Relaxed structures: Cd7ZnS2Se6

In Cd7ZnS2Se6, one S atom in 4 (next to 3 Cd and 1 Zn) was replaced by Cl, As or Te. All runs used one cell of 32 atoms, in which the atoms and the lattice relaxed.

Cd7ZnS2Se6 (Pm), relaxed in r2SCAN:
{"group": "Pm", "cell": {"a": 7.375, "b": 4.243, "c": 14.076, "beta": 99.96}, "sites": [["Cd", "1a", 0.0152, 0, 0.5103], ["Cd", "1a", 0.2475, 0, 0.2427], ["Cd", "1a", 0.4878, 0, 0.9943], ["Cd", "1a", 0.7485, 0, 0.7531], ["Cd", "1b", 0.0105, 0.5, 0.0001], ["Cd", "1b", 0.4883, 0.5, 0.5041], ["Cd", "1b", 0.7512, 0.5, 0.2513], ["S", "1a", 0.1867, 0, 0.0602], ["S", "1b", 0.1911, 0.5, 0.5746], ["Se", "1a", 0.4149, 0, 0.8022], ["Se", "1a", 0.6879, 0, 0.5629], ["Se", "1a", 0.9446, 0, 0.3185], ["Se", "1b", 0.4343, 0.5, 0.3132], ["Se", "1b", 0.6874, 0.5, 0.0594], ["Se", "1b", 0.9562, 0.5, 0.8092], ["Zn", "1b", 0.2478, 0.5, 0.7437]]}

Cd7ZnS2Se6 (Pm), relaxed in PBEsol:
{"group": "Pm", "cell": {"a": 7.313, "b": 4.209, "c": 13.959, "beta": 99.97}, "sites": [["Cd", "1a", 0.0106, 0, 0.0002], ["Cd", "1a", 0.4882, 0, 0.5042], ["Cd", "1a", 0.7511, 0, 0.2514], ["Cd", "1b", 0.0155, 0.5, 0.51], ["Cd", "1b", 0.2475, 0.5, 0.2425], ["Cd", "1b", 0.4879, 0.5, 0.9947], ["Cd", "1b", 0.7484, 0.5, 0.7531], ["S", "1a", 0.1909, 0, 0.5742], ["S", "1b", 0.1865, 0.5, 0.0601], ["Se", "1a", 0.4341, 0, 0.3133], ["Se", "1a", 0.6875, 0, 0.0595], ["Se", "1a", 0.9558, 0, 0.8093], ["Se", "1b", 0.4152, 0.5, 0.8025], ["Se", "1b", 0.6881, 0.5, 0.5629], ["Se", "1b", 0.9446, 0.5, 0.3184], ["Zn", "1a", 0.2482, 0, 0.7437]]}

Cd7ZnS2Se6 (Pm), relaxed in r2SCAN+D3(BJ)-ATM:
{"group": "Pm", "cell": {"a": 7.346, "b": 4.225, "c": 14.02, "beta": 99.96}, "sites": [["Cd", "1a", 0.0153, 0, 0.5104], ["Cd", "1a", 0.2475, 0, 0.2426], ["Cd", "1a", 0.4878, 0, 0.9942], ["Cd", "1a", 0.7483, 0, 0.7532], ["Cd", "1b", 0.0104, 0.5, 0], ["Cd", "1b", 0.4881, 0.5, 0.5041], ["Cd", "1b", 0.7513, 0.5, 0.2513], ["S", "1a", 0.1866, 0, 0.0601], ["S", "1b", 0.1911, 0.5, 0.5747], ["Se", "1a", 0.4147, 0, 0.8021], ["Se", "1a", 0.688, 0, 0.5629], ["Se", "1a", 0.9448, 0, 0.3187], ["Se", "1b", 0.4343, 0.5, 0.3132], ["Se", "1b", 0.6874, 0.5, 0.0594], ["Se", "1b", 0.9563, 0.5, 0.8092], ["Zn", "1b", 0.248, 0.5, 0.7438]]}

Cl substituting for S (next to 3 Cd and 1 Zn) in Cd7ZnS2Se6 (Pm), 1 in 4, relaxed in r2SCAN:
32
Lattice="0 -8.5405 0 7.4072 -4.2703 0.0018 -2.4657 4.2703 13.9871" pbc="T T T"
Cd 3.78 -10.676 0.062
Cd 3.78 -6.405 0.062
Se -0.153 0 2.639
Se -0.116 -4.27 2.661
Se 3.843 -6.397 2.756
Se 3.843 -2.144 2.756
Zn 4.936 -8.541 3.312
Cd 1.248 -6.433 3.416
Cd 1.248 -2.108 3.416
Zn 4.961 -4.27 3.562
Cl 4.936 -8.541 5.922
S 4.917 -4.27 5.924
Se 1.248 -6.38 6.077
Se 1.248 -2.161 6.077
Cd 6.17 -6.249 6.938
Cd 6.17 -2.292 6.938
Cd 2.573 -4.27 6.99
Cd 2.379 0 7.041
Se 2.494 -4.27 9.623
Se -1.269 -2.141 9.562
Se -1.269 2.141 9.562
Se 2.501 0 9.654
Cd 0.005 -4.27 10.508
Cd -0.01 0 10.522
Cd 3.705 -6.39 10.619
Cd 3.705 -2.15 10.619
S 3.708 -6.401 13.153
Se -0.003 -4.27 13.17
S 3.708 -2.14 13.153
Se -0.003 0 13.179
Cd 4.866 -4.27 13.977
Cd 4.859 0 13.959

Cl substituting for S (next to 3 Cd and 1 Zn) in Cd7ZnS2Se6 (Pm), 1 in 4, relaxed in PBEsol:
32
Lattice="0 -8.473 0 7.344 -4.2365 0.0016 -2.4449 4.2365 13.8639" pbc="T T T"
Cd 3.747 -10.592 0.058
Cd 3.747 -6.354 0.058
Se -0.111 -4.236 2.635
Se -0.149 0 2.614
Se 3.808 -6.344 2.727
Se 3.808 -2.129 2.727
Zn 4.893 -8.473 3.31
Cd 1.239 -6.381 3.379
Cd 1.239 -2.092 3.379
Zn 4.913 -4.236 3.529
Cl 4.893 -8.473 5.872
S 4.873 -4.236 5.878
Se 1.238 -6.324 6.018
Se 1.238 -2.149 6.018
Cd 6.119 -6.195 6.88
Cd 2.552 -4.236 6.932
Cd 6.119 -2.278 6.88
Cd 2.354 0 6.974
Se 2.473 -4.236 9.542
Se -1.26 -2.125 9.482
Se -1.26 2.125 9.482
Se 2.483 0 9.567
Cd 0.004 -4.236 10.416
Cd -0.008 0 10.422
Cd 3.671 -6.34 10.529
Cd 3.671 -2.133 10.529
S 3.676 -6.351 13.039
S 3.676 -2.122 13.039
Se -0.004 -4.236 13.053
Se -0.003 0 13.057
Cd 4.817 0 13.834
Cd 4.824 -4.236 13.852

Cl substituting for S (next to 3 Cd and 1 Zn) in Cd7ZnS2Se6 (Pm), 1 in 4, relaxed in r2SCAN+D3(BJ)-ATM:
32
Lattice="0 -8.5033 0 7.3759 -4.2516 0.0026 -2.4538 4.2516 13.9314" pbc="T T T"
Cd 3.764 -10.631 0.065
Cd 3.764 -6.376 0.065
Se -0.153 0 2.628
Se 3.828 -6.368 2.748
Se -0.116 -4.252 2.653
Se 3.828 -2.135 2.748
Zn 4.916 -8.503 3.308
Cd 1.245 -6.405 3.401
Cd 1.245 -2.098 3.401
Zn 4.938 -4.252 3.546
Cl 4.915 -8.503 5.89
S 4.896 -4.252 5.899
Se 1.243 -6.351 6.052
Se 1.243 -2.152 6.052
Cd 6.14 -6.226 6.907
Cd 6.14 -2.277 6.907
Cd 2.564 -4.252 6.963
Cd 2.377 0 7.01
Se -1.264 -2.132 9.521
Se -1.264 2.132 9.521
Se 2.484 -4.252 9.586
Se 2.492 0 9.615
Cd 0.005 -4.252 10.469
Cd -0.01 0 10.479
Cd 3.691 -6.363 10.579
Cd 3.691 -2.141 10.579
S 3.694 -6.372 13.103
Se -0.001 -4.252 13.12
S 3.694 -2.131 13.103
Se -0.002 0 13.127
Cd 4.848 -4.252 13.925
Cd 4.841 0 13.904

As substituting for S (next to 3 Cd and 1 Zn) in Cd7ZnS2Se6 (Pm), 1 in 4, spin-polarized, relaxed in r2SCAN:
32
Lattice="0 -8.5216 0 7.3276 -4.2608 -0.0145 -2.4698 4.2608 14.0028" pbc="T T T"
Cd 7.251 -4.261 -0.011
Cd 3.736 -10.65 0.062
Cd 3.736 -6.393 0.062
Se -0.114 -4.261 2.629
Se 3.797 -6.377 2.718
Se 3.797 -2.145 2.718
Se -0.143 0 2.66
Zn 4.898 -8.522 3.509
Cd 1.237 -6.396 3.462
Cd 1.237 -2.126 3.462
Zn 4.876 -4.261 3.566
As 4.891 -8.522 5.905
S 4.863 -4.261 5.926
Se 1.201 -6.412 6.117
Se 1.201 -2.109 6.117
Cd 5.975 -6.365 6.885
Cd 2.507 -4.261 6.921
Cd 5.975 -2.157 6.885
Cd 2.535 -8.522 7.032
Se 2.453 -4.261 9.583
Se -1.263 -2.113 9.562
Se -1.263 2.113 9.562
Se 2.437 0 9.662
Cd -0.027 -4.261 10.479
Cd -0.04 0 10.543
Cd 3.647 -6.378 10.604
Cd 3.647 -2.144 10.604
S 3.644 -6.391 13.138
Se -0.029 -4.261 13.146
S 3.644 -2.13 13.138
Se -0.028 0 13.178
Cd 4.778 -4.261 13.977

As substituting for S (next to 3 Cd and 1 Zn) in Cd7ZnS2Se6 (Pm), 1 in 4, spin-polarized, relaxed in PBEsol:
32
Lattice="0 -8.4502 0 7.2642 -4.2251 -0.0141 -2.4479 4.2251 13.8863" pbc="T T T"
Cd 7.188 -4.225 -0.013
Cd 3.705 -10.561 0.058
Cd 3.705 -6.34 0.058
Se -0.111 -4.225 2.607
Se -0.14 0 2.636
Se 3.762 -6.323 2.692
Se 3.762 -2.127 2.692
Cd 1.227 -6.342 3.434
Cd 1.227 -2.108 3.434
Zn 4.849 -8.45 3.473
Zn 4.832 -4.225 3.54
As 4.85 -8.45 5.858
S 4.823 -4.225 5.885
Se 1.189 -6.359 6.066
Se 1.189 -2.091 6.066
Cd 5.922 -6.311 6.832
Cd 5.922 -2.139 6.832
Cd 2.485 -4.225 6.859
Cd 2.514 -8.45 6.971
Se 2.435 -4.225 9.501
Se -1.251 -2.095 9.484
Se -1.251 2.095 9.484
Se 2.417 0 9.579
Cd -0.024 -4.225 10.393
Cd 3.615 -6.324 10.518
Cd 3.615 -2.126 10.518
Cd -0.039 0 10.458
S 3.614 -6.338 13.029
Se -0.027 -4.225 13.036
S 3.614 -2.112 13.029
Se -0.028 0 13.07
Cd 4.736 -4.225 13.86

As substituting for S (next to 3 Cd and 1 Zn) in Cd7ZnS2Se6 (Pm), 1 in 4, spin-polarized, relaxed in r2SCAN+D3(BJ)-ATM:
32
Lattice="0 -8.4845 0 7.2954 -4.2423 -0.0148 -2.4596 4.2423 13.9478" pbc="T T T"
Cd 7.219 -4.242 -0.011
Cd 3.72 -10.602 0.063
Cd 3.72 -6.367 0.063
Se -0.114 -4.242 2.62
Se -0.143 0 2.649
Se 3.781 -6.349 2.707
Se 3.781 -2.135 2.707
Cd 1.233 -6.368 3.449
Cd 1.233 -2.116 3.449
Zn 4.874 -8.485 3.493
Zn 4.853 -4.242 3.55
As 4.87 -8.485 5.88
S 4.841 -4.242 5.9
Se 1.194 -6.386 6.093
Se 1.194 -2.098 6.093
Cd 5.946 -6.336 6.857
Cd 2.494 -4.242 6.891
Cd 5.946 -2.148 6.857
Cd 2.526 -8.485 7.006
Se 2.443 -4.242 9.542
Se -1.258 -2.103 9.523
Se -1.258 2.103 9.523
Se 2.426 0 9.625
Cd -0.028 -4.242 10.437
Cd -0.041 0 10.504
Cd 3.631 -6.349 10.563
Cd 3.631 -2.135 10.563
S 3.628 -6.364 13.086
Se -0.029 -4.242 13.093
S 3.628 -2.121 13.086
Se -0.029 0 13.129
Cd 4.756 -4.242 13.924

Te substituting for S (next to 3 Cd and 1 Zn) in Cd7ZnS2Se6 (Pm), 1 in 4, relaxed in r2SCAN:
32
Lattice="0 -8.5443 0 7.4235 -4.2722 0.0084 -2.4587 4.2722 13.986" pbc="T T T"
Cd 3.789 -10.679 0.047
Cd 3.789 -6.41 0.047
Se -0.109 -4.272 2.612
Se -0.141 0 2.649
Se 3.84 -6.383 2.709
Se 3.84 -2.161 2.709
Zn 4.951 -8.544 3.361
Cd 1.255 -6.418 3.448
Cd 1.255 -2.126 3.448
Zn 4.967 -4.272 3.571
S 4.943 -4.272 5.935
Te 4.953 -8.544 5.971
Se 1.246 -6.399 6.099
Se 1.246 -2.146 6.099
Cd 2.577 -4.272 6.94
Cd 6.181 -6.264 6.956
Cd 6.181 -2.28 6.956
Cd 2.41 0 7.06
Se 2.515 -4.272 9.599
Se -1.242 -2.111 9.6
Se -1.242 2.111 9.6
Se 2.487 0 9.695
Cd 0.017 -4.272 10.47
Cd 3.727 -6.397 10.595
Cd 3.727 -2.147 10.595
Cd 0.006 0 10.571
S 3.729 -6.409 13.139
Se 0.007 -4.272 13.144
S 3.729 -2.135 13.139
Se 0.003 0 13.2
Cd 4.88 -4.272 13.964
Cd 4.887 0 13.978

Te substituting for S (next to 3 Cd and 1 Zn) in Cd7ZnS2Se6 (Pm), 1 in 4, relaxed in PBEsol:
32
Lattice="0 -8.4758 0 7.3607 -4.2379 0.0071 -2.4403 4.2379 13.8664" pbc="T T T"
Cd 3.758 -10.594 0.042
Cd 3.758 -6.358 0.042
Se -0.104 -4.238 2.59
Se -0.138 0 2.624
Se 3.805 -6.331 2.683
Se 3.805 -2.145 2.683
Zn 4.906 -8.476 3.325
Cd 1.244 -6.368 3.418
Cd 1.244 -2.108 3.418
Zn 4.922 -4.238 3.541
Te 4.912 -8.476 5.918
S 4.9 -4.238 5.891
Se 1.234 -6.346 6.048
Se 1.234 -2.129 6.048
Cd 6.125 -6.213 6.897
Cd 2.555 -4.238 6.883
Cd 6.125 -2.262 6.897
Cd 2.391 0 6.997
Se 2.492 -4.238 9.518
Se -1.235 -2.094 9.518
Se -1.235 2.094 9.518
Se 2.466 0 9.609
Cd 0.015 -4.238 10.38
Cd 3.693 -6.346 10.507
Cd 3.693 -2.13 10.507
Cd 0.005 0 10.477
S 3.696 -6.358 13.028
Se 0.005 -4.238 13.031
S 3.696 -2.118 13.028
Se 0.001 0 13.085
Cd 4.836 -4.238 13.842
Cd 4.842 0 13.855

Te substituting for S (next to 3 Cd and 1 Zn) in Cd7ZnS2Se6 (Pm), 1 in 4, relaxed in r2SCAN+D3(BJ)-ATM:
32
Lattice="0 -8.5067 0 7.3929 -4.2533 0.0089 -2.4476 4.2533 13.9288" pbc="T T T"
Cd 3.774 -10.631 0.048
Cd 3.774 -6.383 0.048
Se -0.109 -4.253 2.603
Se -0.141 0 2.638
Se 3.826 -6.355 2.699
Se 3.826 -2.152 2.699
Zn 4.93 -8.507 3.348
Cd 1.252 -6.39 3.431
Cd 1.252 -2.117 3.431
Zn 4.945 -4.253 3.554
Te 4.932 -8.507 5.947
S 4.922 -4.253 5.908
Se 1.241 -6.37 6.073
Se 1.241 -2.137 6.073
Cd 6.155 -6.234 6.928
Cd 2.568 -4.253 6.91
Cd 6.155 -2.272 6.928
Cd 2.399 0 7.034
Se 2.506 -4.253 9.558
Se -1.236 -2.101 9.56
Se -1.236 2.101 9.56
Se 2.477 0 9.657
Cd 0.018 -4.253 10.426
Cd 0.006 0 10.533
Cd 3.713 -6.368 10.552
Cd 3.713 -2.138 10.552
S 3.715 -6.381 13.086
Se 0.008 -4.253 13.09
S 3.715 -2.125 13.086
Se 0.003 0 13.151
Cd 4.859 -4.253 13.909
Cd 4.868 0 13.922
